Relaxed structures: In3AlSbP2As

Biaxial strain was applied to In3AlSbP2As in the (001) plane. Positive strain is tensile. Indices refer to the conventional cell of the ordered crystal (Ima2). The atoms and the rest of the lattice relaxed, so that the only stress is the imposed one.

In3AlSbP2As (Ima2), relaxed in HSE06 (VASP):
{"group": "Ima2", "cell": {"a": 8.466, "b": 8.516, "c": 12.017}, "sites": [["Al", "4b", 0.25, 0.5127, 0.7559], ["As", "4a", 0, 0, 0.8758], ["In", "4b", 0.25, 0.5157, 0.2507], ["In", "8c", 0.0101, 0.7443, 0.9959], ["P", "4a", 0, 0, 0.3649], ["P", "4b", 0.25, 0.7375, 0.6296], ["Sb", "4b", 0.25, 0.2417, 0.1314]]}

In3AlSbP2As (Ima2), -2% biaxial strain in the (001) plane, relaxed in HSE06 (VASP):
{"group": "Ima2", "cell": {"a": 8.297, "b": 8.346, "c": 12.254}, "sites": [["Al", "4b", 0.25, 0.5127, 0.7561], ["As", "4a", 0, 0, 0.8759], ["In", "4b", 0.25, 0.5168, 0.2505], ["In", "8c", 0.0102, 0.7439, 0.9959], ["P", "4a", 0, 0, 0.3647], ["P", "4b", 0.25, 0.7366, 0.6295], ["Sb", "4b", 0.25, 0.2419, 0.1314]]}

In3AlSbP2As (Ima2), -2% biaxial strain in the (001) plane, relaxed in PBEsol (VASP):
{"group": "Ima2", "cell": {"a": 8.277, "b": 8.327, "c": 12.238}, "sites": [["Al", "4b", 0.25, 0.5137, 0.7568], ["As", "4a", 0, 0, 0.8759], ["In", "4b", 0.25, 0.5177, 0.2501], ["In", "8c", 0.0102, 0.7434, 0.9958], ["P", "4a", 0, 0, 0.3648], ["P", "4b", 0.25, 0.7361, 0.629], ["Sb", "4b", 0.25, 0.2417, 0.1318]]}

In3AlSbP2As (Ima2), -2% biaxial strain in the (001) plane, relaxed in r2SCAN (VASP):
{"group": "Ima2", "cell": {"a": 8.302, "b": 8.356, "c": 12.273}, "sites": [["Al", "4b", 0.25, 0.5127, 0.7562], ["As", "4a", 0, 0, 0.8759], ["In", "4b", 0.25, 0.5174, 0.2505], ["In", "8c", 0.0103, 0.7438, 0.9959], ["P", "4a", 0, 0, 0.3643], ["P", "4b", 0.25, 0.7357, 0.6297], ["Sb", "4b", 0.25, 0.2421, 0.1316]]}

In3AlSbP2As (Ima2), -1% biaxial strain in the (001) plane, relaxed in HSE06 (VASP):
{"group": "Ima2", "cell": {"a": 8.382, "b": 8.431, "c": 12.135}, "sites": [["Al", "4b", 0.25, 0.5128, 0.7559], ["As", "4a", 0, 0, 0.8759], ["In", "4b", 0.25, 0.516, 0.2507], ["In", "8c", 0.0102, 0.7441, 0.9959], ["P", "4a", 0, 0, 0.3648], ["P", "4b", 0.25, 0.7373, 0.6295], ["Sb", "4b", 0.25, 0.2417, 0.1314]]}

In3AlSbP2As (Ima2), -1% biaxial strain in the (001) plane, relaxed in PBEsol (VASP):
{"group": "Ima2", "cell": {"a": 8.362, "b": 8.412, "c": 12.106}, "sites": [["Al", "4b", 0.25, 0.5136, 0.7568], ["As", "4a", 0, 0, 0.8757], ["In", "4b", 0.25, 0.5169, 0.2501], ["In", "8c", 0.0102, 0.7437, 0.9958], ["P", "4a", 0, 0, 0.3649], ["P", "4b", 0.25, 0.7366, 0.6291], ["Sb", "4b", 0.25, 0.2414, 0.1317]]}

In3AlSbP2As (Ima2), -1% biaxial strain in the (001) plane, relaxed in r2SCAN (VASP):
{"group": "Ima2", "cell": {"a": 8.387, "b": 8.442, "c": 12.15}, "sites": [["Al", "4b", 0.25, 0.5128, 0.7562], ["As", "4a", 0, 0, 0.8758], ["In", "4b", 0.25, 0.5167, 0.2505], ["In", "8c", 0.0102, 0.744, 0.9958], ["P", "4a", 0, 0, 0.3644], ["P", "4b", 0.25, 0.7362, 0.6298], ["Sb", "4b", 0.25, 0.2419, 0.1316]]}

In3AlSbP2As (Ima2), +1% biaxial strain in the (001) plane, relaxed in HSE06 (VASP):
{"group": "Ima2", "cell": {"a": 8.551, "b": 8.602, "c": 11.891}, "sites": [["Al", "4b", 0.25, 0.0127, 0.2443], ["As", "4a", 0, 0, 0.6242], ["In", "4b", 0.25, 0.0152, 0.7491], ["In", "8c", 0.0101, 0.2444, 0.0041], ["P", "4a", 0, 0, 0.1352], ["P", "4b", 0.25, 0.238, 0.3704], ["Sb", "4b", 0.25, 0.7416, 0.8686]]}

In3AlSbP2As (Ima2), +1% biaxial strain in the (001) plane, relaxed in PBEsol (VASP):
{"group": "Ima2", "cell": {"a": 8.531, "b": 8.582, "c": 11.841}, "sites": [["Al", "4b", 0.25, 0.0136, 0.2433], ["As", "4a", 0, 0, 0.6245], ["In", "4b", 0.25, 0.0155, 0.7498], ["In", "8c", 0.0103, 0.244, 0.0042], ["P", "4a", 0, 0, 0.135], ["P", "4b", 0.25, 0.2376, 0.3705], ["Sb", "4b", 0.25, 0.7409, 0.8684]]}

In3AlSbP2As (Ima2), +1% biaxial strain in the (001) plane, relaxed in r2SCAN (VASP):
{"group": "Ima2", "cell": {"a": 8.556, "b": 8.612, "c": 11.898}, "sites": [["Al", "4b", 0.25, 0.0129, 0.256], ["As", "4a", 0, 0, 0.8757], ["In", "4b", 0.25, 0.0155, 0.7506], ["In", "8c", 0.0102, 0.2443, 0.4958], ["P", "4a", 0, 0, 0.3644], ["P", "4b", 0.25, 0.2372, 0.13], ["Sb", "4b", 0.25, 0.7415, 0.6316]]}

In3AlSbP2As (Ima2), +2% biaxial strain in the (001) plane, relaxed in HSE06 (VASP):
{"group": "Ima2", "cell": {"a": 8.636, "b": 8.687, "c": 11.763}, "sites": [["Al", "4b", 0.25, 0.0127, 0.2445], ["As", "4a", 0, 0, 0.6242], ["In", "4b", 0.25, 0.0149, 0.749], ["In", "8c", 0.01, 0.2444, 0.0041], ["P", "4a", 0, 0, 0.1353], ["P", "4b", 0.25, 0.2384, 0.3703], ["Sb", "4b", 0.25, 0.7417, 0.8685]]}

In3AlSbP2As (Ima2), +2% biaxial strain in the (001) plane, relaxed in PBEsol (VASP):
{"group": "Ima2", "cell": {"a": 8.615, "b": 8.667, "c": 11.707}, "sites": [["Al", "4b", 0.25, 0.0136, 0.2434], ["As", "4a", 0, 0, 0.6244], ["In", "4b", 0.25, 0.0152, 0.7496], ["In", "8c", 0.0103, 0.244, 0.0042], ["P", "4a", 0, 0, 0.1352], ["P", "4b", 0.25, 0.2381, 0.3705], ["Sb", "4b", 0.25, 0.741, 0.8684]]}

In3AlSbP2As (Ima2), +2% biaxial strain in the (001) plane, relaxed in r2SCAN (VASP):
{"group": "Ima2", "cell": {"a": 8.641, "b": 8.697, "c": 11.769}, "sites": [["Al", "4b", 0.25, 0.0129, 0.2441], ["As", "4a", 0, 0, 0.6244], ["In", "4b", 0.25, 0.015, 0.7492], ["In", "8c", 0.0102, 0.2444, 0.0042], ["P", "4a", 0, 0, 0.1356], ["P", "4b", 0.25, 0.2376, 0.3699], ["Sb", "4b", 0.25, 0.7414, 0.8684]]}

In3AlSbP2As (Ima2), +2% biaxial strain in the (001) plane, other dimensions held, relaxed in HSE06 (VASP):
{"group": "Ima2", "cell": {"a": 8.636, "b": 8.687, "c": 12.017}, "sites": [["Al", "4b", 0.25, 0.0126, 0.2447], ["As", "4a", 0, 0, 0.6244], ["In", "4b", 0.25, 0.0146, 0.749], ["In", "8c", 0.01, 0.2448, 0.004], ["P", "4a", 0, 0, 0.1349], ["P", "4b", 0.25, 0.2386, 0.3702], ["Sb", "4b", 0.25, 0.7418, 0.8688]]}

In3AlSbP2As (Ima2), +2% biaxial strain in the (001) plane, other dimensions held, relaxed in PBEsol (VASP):
{"group": "Ima2", "cell": {"a": 8.615, "b": 8.667, "c": 11.974}, "sites": [["Al", "4b", 0.25, 0.0134, 0.2437], ["As", "4a", 0, 0, 0.6246], ["In", "4b", 0.25, 0.0151, 0.7496], ["In", "8c", 0.0103, 0.2444, 0.0041], ["P", "4a", 0, 0, 0.1348], ["P", "4b", 0.25, 0.2383, 0.3704], ["Sb", "4b", 0.25, 0.7413, 0.8687]]}

In3AlSbP2As (Ima2), +2% biaxial strain in the (001) plane, other dimensions held, relaxed in r2SCAN (VASP):
{"group": "Ima2", "cell": {"a": 8.641, "b": 8.697, "c": 12.026}, "sites": [["Al", "4b", 0.25, 0.0128, 0.2443], ["As", "4a", 0, 0, 0.6245], ["In", "4b", 0.25, 0.0149, 0.7492], ["In", "8c", 0.0101, 0.2448, 0.0041], ["P", "4a", 0, 0, 0.1353], ["P", "4b", 0.25, 0.2378, 0.3698], ["Sb", "4b", 0.25, 0.7415, 0.8687]]}
